Relaxed structures: MoPtNiAl3

A uniaxial stress strained MoPtNiAl3 along [100]. Positive strain is tensile. Indices refer to the conventional cell of the ordered crystal (Amm2). The atoms and the rest of the lattice relaxed, so that the only stress is the imposed one.

MoPtNiAl3 (Amm2), relaxed in PBEsol (VASP):
{"group": "Amm2", "cell": {"a": 3.455, "b": 3.919, "c": 12.157}, "sites": [["Al", "2b", 0.5, 0, 0.1671], ["Al", "2b", 0.5, 0, 0.5003], ["Al", "2b", 0.5, 0, 0.8282], ["Mo", "2a", 0, 0, 0.3303], ["Ni", "2a", 0, 0, 0.6628], ["Pt", "2a", 0, 0, 0.0113]]}

MoPtNiAl3 (Amm2), -2.4% uniaxial strain along [100], relaxed in r2SCAN (VASP):
{"group": "Amm2", "cell": {"a": 3.396, "b": 3.957, "c": 12.273}, "sites": [["Al", "2b", 0.5, 0, 0.1677], ["Al", "2b", 0.5, 0, 0.5004], ["Al", "2b", 0.5, 0, 0.8273], ["Mo", "2a", 0, 0, 0.3311], ["Ni", "2a", 0, 0, 0.6618], ["Pt", "2a", 0, 0, 0.0117]]}

MoPtNiAl3 (Amm2), -2.4% uniaxial strain along [100], relaxed in PBEsol (VASP):
{"group": "Amm2", "cell": {"a": 3.372, "b": 3.981, "c": 12.233}, "sites": [["Al", "2b", 0.5, 0, 0.1676], ["Al", "2b", 0.5, 0, 0.5009], ["Al", "2b", 0.5, 0, 0.8275], ["Mo", "2a", 0, 0, 0.3313], ["Ni", "2a", 0, 0, 0.662], ["Pt", "2a", 0, 0, 0.0106]]}

MoPtNiAl3 (Amm2), -1.2% uniaxial strain along [100], relaxed in r2SCAN (VASP):
{"group": "Amm2", "cell": {"a": 3.438, "b": 3.931, "c": 12.228}, "sites": [["Al", "2b", 0.5, 0, 0.1674], ["Al", "2b", 0.5, 0, 0.5002], ["Al", "2b", 0.5, 0, 0.8276], ["Mo", "2a", 0, 0, 0.3306], ["Ni", "2a", 0, 0, 0.6622], ["Pt", "2a", 0, 0, 0.012]]}

MoPtNiAl3 (Amm2), -1.2% uniaxial strain along [100], relaxed in PBEsol (VASP):
{"group": "Amm2", "cell": {"a": 3.414, "b": 3.948, "c": 12.196}, "sites": [["Al", "2b", 0.5, 0, 0.1674], ["Al", "2b", 0.5, 0, 0.5006], ["Al", "2b", 0.5, 0, 0.8278], ["Mo", "2a", 0, 0, 0.3308], ["Ni", "2a", 0, 0, 0.6623], ["Pt", "2a", 0, 0, 0.011]]}

MoPtNiAl3 (Amm2), +1.2% uniaxial strain along [100], relaxed in r2SCAN (VASP):
{"group": "Amm2", "cell": {"a": 3.522, "b": 3.892, "c": 12.129}, "sites": [["Al", "2b", 0.5, 0, 0.1665], ["Al", "2b", 0.5, 0, 0.5001], ["Al", "2b", 0.5, 0, 0.8282], ["Mo", "2a", 0, 0, 0.3296], ["Ni", "2a", 0, 0, 0.6635], ["Pt", "2a", 0, 0, 0.0121]]}

MoPtNiAl3 (Amm2), +1.2% uniaxial strain along [100], relaxed in PBEsol (VASP):
{"group": "Amm2", "cell": {"a": 3.497, "b": 3.896, "c": 12.115}, "sites": [["Al", "2b", 0.5, 0, 0.1668], ["Al", "2b", 0.5, 0, 0.5001], ["Al", "2b", 0.5, 0, 0.8285], ["Mo", "2a", 0, 0, 0.3298], ["Ni", "2a", 0, 0, 0.6634], ["Pt", "2a", 0, 0, 0.0115]]}

MoPtNiAl3 (Amm2), +2.4% uniaxial strain along [100], relaxed in r2SCAN (VASP):
{"group": "Amm2", "cell": {"a": 3.563, "b": 3.876, "c": 12.08}, "sites": [["Al", "2b", 0.5, 0, 0.166], ["Al", "2b", 0.5, 0, 0.5], ["Al", "2b", 0.5, 0, 0.8286], ["Mo", "2a", 0, 0, 0.329], ["Ni", "2a", 0, 0, 0.6642], ["Pt", "2a", 0, 0, 0.0122]]}

MoPtNiAl3 (Amm2), +2.4% uniaxial strain along [100], relaxed in PBEsol (VASP):
{"group": "Amm2", "cell": {"a": 3.538, "b": 3.876, "c": 12.071}, "sites": [["Al", "2b", 0.5, 0, 0.1663], ["Al", "2b", 0.5, 0, 0.4999], ["Al", "2b", 0.5, 0, 0.8288], ["Mo", "2a", 0, 0, 0.3292], ["Ni", "2a", 0, 0, 0.6641], ["Pt", "2a", 0, 0, 0.0116]]}

MoPtNiAl3 (Amm2), +2.4% uniaxial strain along [100], other dimensions held, relaxed in r2SCAN (VASP):
{"group": "Amm2", "cell": {"a": 3.563, "b": 3.91, "c": 12.178}, "sites": [["Al", "2b", 0.5, 0, 0.1662], ["Al", "2b", 0.5, 0, 0.4998], ["Al", "2b", 0.5, 0, 0.8284], ["Mo", "2a", 0, 0, 0.3293], ["Ni", "2a", 0, 0, 0.6638], ["Pt", "2a", 0, 0, 0.0124]]}

MoPtNiAl3 (Amm2), +2.4% uniaxial strain along [100], other dimensions held, relaxed in PBEsol (VASP):
{"group": "Amm2", "cell": {"a": 3.538, "b": 3.919, "c": 12.157}, "sites": [["Al", "2b", 0.5, 0, 0.1665], ["Al", "2b", 0.5, 0, 0.4998], ["Al", "2b", 0.5, 0, 0.8287], ["Mo", "2a", 0, 0, 0.3295], ["Ni", "2a", 0, 0, 0.6637], ["Pt", "2a", 0, 0, 0.0117]]}
